Relaxed structures: Al6AsSb5

One point defect at a time was put into Al6AsSb5: Al vacancy (site 1 of 6); Sb vacancy (site 3 of 5). The perfect cell has 48 atoms. Its lattice was held, and the atoms relaxed.

A neutral Al vacancy (site 1 of 6) in Al6AsSb5 (Cm), 48-atom cell, relaxed in r2SCAN:
47
Lattice="9.377 6.4709 -0.001 7.402 -2.157 8.393 1.975 -8.6279 -8.394" pbc="T T T"
Al 7.932 -4.31 -6.855
Sb 12.279 -2.155 -5.895
Al 4.435 -6.469 -5.565
As 8.897 -0.002 -4.554
As 8.889 -4.306 -4.534
Al 10.209 -6.469 -4.224
Al 10.212 -2.149 -4.167
Sb 5.485 -2.137 -3.193
Sb 5.505 -6.454 -3.128
Al 7.024 -8.626 -2.893
Al 7.069 -0.031 -2.853
Al 7.06 -4.267 -2.822
Sb 11.347 -6.456 -1.79
Sb 11.349 2.16 -1.795
Sb 11.155 -2.125 -1.656
Al 12.797 -4.238 -1.402
Al 3.503 -2.153 -1.409
Al 12.822 -0.042 -1.41
Sb 7.887 -8.607 -0.352
Sb 7.879 4.291 -0.35
Sb 8.032 -4.085 -0.281
Sb 8.044 -0.208 -0.334
Al 9.367 -6.398 -0.012
Al 0.016 -0.001 -0.004
Al 9.377 2.084 -0.015
Sb 13.809 -4.31 1.088
Sb 4.462 -2.161 1.096
Sb 13.831 0.004 1.077
Sb 4.488 2.135 1.083
Al 6.012 -4.306 1.509
Al 15.332 -2.157 1.525
Al 6.039 -0.035 1.496
Sb 10.15 -2.181 2.195
Sb 10.302 -6.472 2.47
Sb 10.299 2.134 2.474
Al 11.74 -4.255 2.775
Al 11.752 -0.09 2.761
Al 11.803 4.303 2.816
As 6.922 -0.005 3.844
As 6.907 -4.311 3.852
Al 8.265 -2.162 4.114
Al 17.611 -0.002 4.168
Sb 12.896 -0.048 5.21
Sb 12.87 4.327 5.238
Al 14.397 2.146 5.496
Sb 9.378 -2.154 6.578
Al 10.901 0.003 6.981

A neutral Al vacancy (site 1 of 6) in Al6AsSb5 (Cm), 48-atom cell, relaxed in PBEsol (doubtful: it relaxed to a cell whose proportions differ from the given one's by over 8%):
47
Lattice="9.3364 6.4552 -0.0083 7.3635 -2.1517 8.3689 1.973 -8.607 -8.3772" pbc="T T T"
Al 7.898 -4.296 -6.848
Sb 12.229 -2.149 -5.881
Al 4.428 -6.449 -5.557
As 8.853 -4.293 -4.531
As 8.866 -0.004 -4.549
Al 10.166 -6.452 -4.223
Al 10.173 -2.146 -4.147
Sb 5.462 -2.121 -3.195
Sb 5.48 -6.434 -3.115
Al 6.998 -8.603 -2.897
Al 7.032 -4.25 -2.814
Al 7.063 -0.036 -2.823
Sb 11.3 -6.436 -1.795
Sb 11.299 2.147 -1.798
Sb 11.018 -2.126 -1.598
Al 12.721 -4.205 -1.411
Al 3.491 -2.151 -1.406
Al 12.744 -0.071 -1.418
Sb 7.851 -8.577 -0.356
Sb 7.844 4.268 -0.356
Sb 8.048 -3.987 -0.286
Sb 8.077 -0.314 -0.313
Al 9.316 -6.355 -0.026
Al 0.015 0 -0.003
Al 9.326 2.05 -0.022
Sb 13.737 -4.295 1.072
Sb 4.451 -2.156 1.091
Sb 13.769 0.011 1.058
Sb 4.477 2.121 1.076
Al 6.006 -4.292 1.486
Al 15.258 -2.149 1.511
Al 6.036 -0.039 1.479
Sb 10.058 -2.164 2.088
Sb 10.256 -6.446 2.453
Sb 10.256 2.116 2.462
Al 11.697 -0.114 2.747
Al 11.667 -4.212 2.752
Al 11.752 4.29 2.798
As 6.881 -4.296 3.833
As 6.898 -0.008 3.829
Al 8.246 -2.156 4.086
Al 17.53 -0.002 4.145
Sb 12.844 -0.06 5.191
Sb 12.802 4.321 5.223
Al 14.327 2.143 5.468
Sb 9.333 -2.15 6.554
Al 10.852 0.003 6.958

A neutral Sb vacancy (site 3 of 5) in Al6AsSb5 (Cm), 48-atom cell, relaxed in r2SCAN:
47
Lattice="9.377 6.4709 -0.001 7.402 -2.157 8.393 1.975 -8.6279 -8.394" pbc="T T T"
Al 11.356 -2.165 -8.304
Sb 6.42 -6.498 -7.287
Al 7.937 -4.327 -6.861
Sb 12.111 -2.17 -5.693
Al 4.352 -6.523 -5.566
As 8.831 -4.333 -4.494
As 8.884 0.017 -4.474
Al 10.21 -6.449 -4.212
Al 10.047 -2.165 -3.755
Sb 5.44 -6.554 -3.155
Sb 5.468 -2.144 -3.19
Al 7.068 -8.641 -2.898
Al 6.934 -4.356 -2.878
Al 6.972 0.044 -2.885
Sb 11.371 -6.317 -1.775
Sb 11.393 2.013 -1.771
Al 12.896 -4.09 -1.352
Al 3.498 -2.199 -1.404
Al 12.854 -0.275 -1.347
Al 9.643 -2.15 -0.704
Sb 7.933 -4.251 -0.406
Sb 7.944 -0.046 -0.406
Sb 7.89 4.304 -0.351
Sb 7.917 -8.623 -0.344
Al 9.386 -6.437 -0.009
Al 9.393 2.136 -0.021
Sb 13.848 -4.288 1.136
Sb 4.43 -2.146 1.115
Sb 13.881 -0.013 1.117
Al 6.011 -4.269 1.513
Al 6.012 -0.025 1.508
Al 15.398 -2.163 1.575
Sb 10.28 -2.151 2.128
Sb 10.295 -6.471 2.478
Sb 10.289 2.163 2.471
Al 11.76 -4.267 2.788
Al 11.777 -0.029 2.763
Al 11.758 4.349 2.84
As 6.959 -0.001 3.837
As 6.933 -4.301 3.853
Al 8.307 -2.154 4.057
Al 17.622 -0.007 4.196
Sb 12.846 0.028 5.197
Sb 12.885 4.35 5.236
Al 14.412 2.167 5.505
Sb 9.364 -2.159 6.595
Al 10.884 0.052 6.992

A neutral Sb vacancy (site 3 of 5) in Al6AsSb5 (Cm), 48-atom cell, relaxed in PBEsol (doubtful: it relaxed to a cell whose proportions differ from the given one's by over 8%):
47
Lattice="9.3364 6.4552 -0.0083 7.3635 -2.1517 8.3689 1.973 -8.607 -8.3772" pbc="T T T"
Al 11.317 -2.157 -8.307
Sb 6.394 -6.479 -7.277
Al 7.905 -4.307 -6.873
Sb 12.047 -2.167 -5.688
Al 4.334 -6.509 -5.551
As 8.782 -4.317 -4.497
As 8.857 0.008 -4.452
Al 10.186 -6.41 -4.186
Al 10.005 -2.171 -3.761
Sb 5.436 -2.138 -3.187
Sb 5.404 -6.556 -3.136
Sb 14.77 -4.247 -3.13
Al 7.052 -8.623 -2.916
Al 6.887 -4.351 -2.876
Al 6.937 0.043 -2.878
Sb 11.371 -6.163 -1.769
Sb 11.406 1.877 -1.759
Al 12.778 -3.743 -1.367
Al 3.473 -2.244 -1.399
Al 12.778 -0.578 -1.354
Al 9.595 -2.156 -0.717
Sb 7.887 -8.595 -0.357
Sb 7.888 -4.246 -0.408
Sb 7.91 -0.049 -0.404
Sb 7.87 4.281 -0.363
Al 9.369 -6.415 -0.036
Al 9.386 2.117 -0.046
Sb 13.782 -4.264 1.087
Sb 4.409 -2.142 1.117
Sb 13.819 -0.031 1.086
Al 5.973 -4.27 1.511
Al 5.989 -0.024 1.509
Al 15.34 -2.165 1.573
Sb 10.222 -2.152 2.086
Sb 10.244 -6.452 2.464
Sb 10.244 2.161 2.458
Al 11.722 -0.034 2.734
Al 11.716 -4.256 2.757
Al 11.708 4.343 2.84
As 6.956 0.008 3.825
As 6.899 -4.303 3.85
Al 8.272 -2.156 4.041
Al 17.56 -0.02 4.21
Sb 12.776 0.032 5.173
Al 14.326 2.174 5.484
Sb 9.333 -2.154 6.572
Al 10.812 0.111 6.964
